Relaxed structures: LaAuIn

Films of LaAuIn were cut with (001), (010) or (110) faces. Each has the bulk's composition, and bare surfaces. Indices refer to the conventional cell of the ordered crystal (Pnma). The in-plane lattice was held at the bulk's, and all atoms relaxed.

LaAuIn (Pnma), relaxed in PBEsol:
{"group": "Pnma", "cell": {"a": 7.587, "b": 4.775, "c": 8.18}, "sites": [["Au", "4c", 0.2126, 0.75, 0.5899], ["In", "4c", 0.1791, 0.25, 0.4178], ["La", "4c", 0.013, 0.25, 0.7974]]}

The (001) surface of LaAuIn (Pnma), 12.3 Å film, relaxed in r2SCAN:
18
Lattice="7.7195 0 0 0 4.8281 0 0 0 24.494" pbc="T T F"
La 0.715 1.207 6.734
In 3.227 3.621 7.298
Au 6.295 3.621 7.268
In 5.31 1.207 8.491
Au 2.46 1.207 9.052
La 0.025 3.621 9.753
La 3.845 3.621 10.704
Au 5.996 1.207 11.397
In 1.279 1.207 11.648
In 6.44 3.621 12.846
Au 1.724 3.621 13.097
La 3.875 1.207 13.79
La 7.694 1.207 14.741
Au 5.259 3.621 15.442
In 2.409 3.621 16.003
Au 1.425 1.207 17.226
In 4.492 1.207 17.196
La 7.005 3.621 17.76

The (001) surface of LaAuIn (Pnma), 12.3 Å film, relaxed in PBEsol:
18
Lattice="7.5868 0 0 0 4.7752 0 0 0 24.494" pbc="T T F"
La 0.447 1.194 6.72
Au 5.981 3.581 7.307
In 2.963 3.581 7.371
In 5.056 1.194 8.559
Au 2.206 1.194 9.038
La 7.571 3.581 9.706
La 3.712 3.581 10.728
Au 5.867 1.194 11.374
In 1.228 1.194 11.686
In 6.359 3.581 12.808
Au 1.72 3.581 13.12
La 3.875 1.194 13.766
La 0.016 1.194 14.788
Au 5.38 3.581 15.456
In 2.531 3.581 15.935
In 4.624 1.194 17.123
Au 1.606 1.194 17.187
La 7.14 3.581 17.774

The (010) surface of LaAuIn (Pnma), 9.6 Å film, relaxed in r2SCAN:
24
Lattice="8.2538 0 0 0 7.7195 0 0 0 20.1629" pbc="T T F"
In 7.963 3.35 6.214
In 4.418 7.21 6.214
La 1.059 0.153 6.61
La 3.068 4.013 6.61
Au 5.583 2.063 6.783
Au 6.798 5.923 6.783
In 3.458 1.404 8.637
In 0.669 5.264 8.637
Au 0.582 2.262 8.821
Au 3.544 6.122 8.821
La 6.51 0.087 9.201
La 5.871 3.947 9.201
La 2.383 3.772 10.962
La 1.744 7.632 10.962
Au 4.709 1.598 11.342
Au 7.671 5.457 11.342
In 7.585 2.456 11.526
In 4.796 6.316 11.526
Au 1.456 1.797 13.38
Au 2.671 5.656 13.38
La 5.186 3.707 13.553
La 7.195 7.566 13.553
In 3.836 0.51 13.949
In 0.291 4.37 13.949

The (010) surface of LaAuIn (Pnma), 9.6 Å film, relaxed in PBEsol:
24
Lattice="8.1796 0 0 0 7.5868 0 0 0 20.1629" pbc="T T F"
In 7.909 3.272 6.238
In 4.361 7.065 6.238
La 1.055 0.117 6.649
La 3.035 3.911 6.649
Au 5.538 1.998 6.804
Au 6.731 5.791 6.804
In 3.43 1.371 8.675
In 0.66 5.165 8.675
Au 0.608 2.225 8.836
Au 3.482 6.018 8.836
La 6.466 0.09 9.189
La 5.803 3.883 9.189
La 2.376 3.704 10.974
La 1.714 7.497 10.974
Au 4.698 1.569 11.327
Au 7.571 5.362 11.327
In 7.52 2.422 11.488
In 4.749 6.215 11.488
Au 1.448 1.795 13.359
Au 2.642 5.589 13.359
La 5.144 3.676 13.513
La 7.125 7.47 13.513
In 3.819 0.521 13.925
In 0.271 4.315 13.925

The (110) surface of LaAuIn (Pnma), 8.1 Å film, relaxed in r2SCAN:
24
Lattice="9.105 0 0 0 8.2538 0 0 0 20.7807" pbc="T T F"
Au 7.655 0.524 6.928
In 2.467 5.152 6.908
La 1.944 1.902 7.323
La 6.462 5.891 7.597
In 5.041 0.736 7.797
In 0.513 7.356 8.16
Au 0.056 4.623 8.303
Au 4.419 3.521 8.505
La 7.81 2.15 9.463
La 3.406 6.538 9.734
In 1.824 3.556 10.143
Au 6.263 7.589 10.342
Au 1.488 0.665 10.439
In 5.926 4.697 10.638
La 4.345 1.716 11.047
La 9.046 6.104 11.318
Au 3.331 4.733 12.276
Au 7.695 3.631 12.478
In 7.238 0.898 12.621
In 2.71 7.517 12.983
La 1.288 2.362 13.184
La 5.807 6.352 13.458
In 5.284 3.102 13.873
Au 0.096 7.729 13.852

The (110) surface of LaAuIn (Pnma), 8.1 Å film, relaxed in PBEsol:
24
Lattice="8.9645 0 0 0 8.1796 0 0 0 20.7807" pbc="T T F"
Au 7.511 0.547 6.939
In 2.436 5.128 6.972
La 1.837 1.885 7.391
La 6.328 5.852 7.603
In 4.91 0.725 7.812
Au 0.026 4.57 8.317
In 0.425 7.299 8.264
Au 4.329 3.488 8.52
La 7.652 2.139 9.446
La 3.347 6.5 9.765
In 1.791 3.527 10.165
Au 6.207 7.509 10.287
Au 1.425 0.671 10.493
In 5.841 4.652 10.616
La 4.284 1.68 11.015
La 8.944 6.04 11.335
Au 3.303 4.692 12.261
In 7.207 0.88 12.517
Au 7.605 3.61 12.463
In 2.721 7.454 12.968
La 1.303 2.327 13.178
La 5.794 6.294 13.39
In 5.195 3.052 13.809
Au 0.12 7.633 13.842
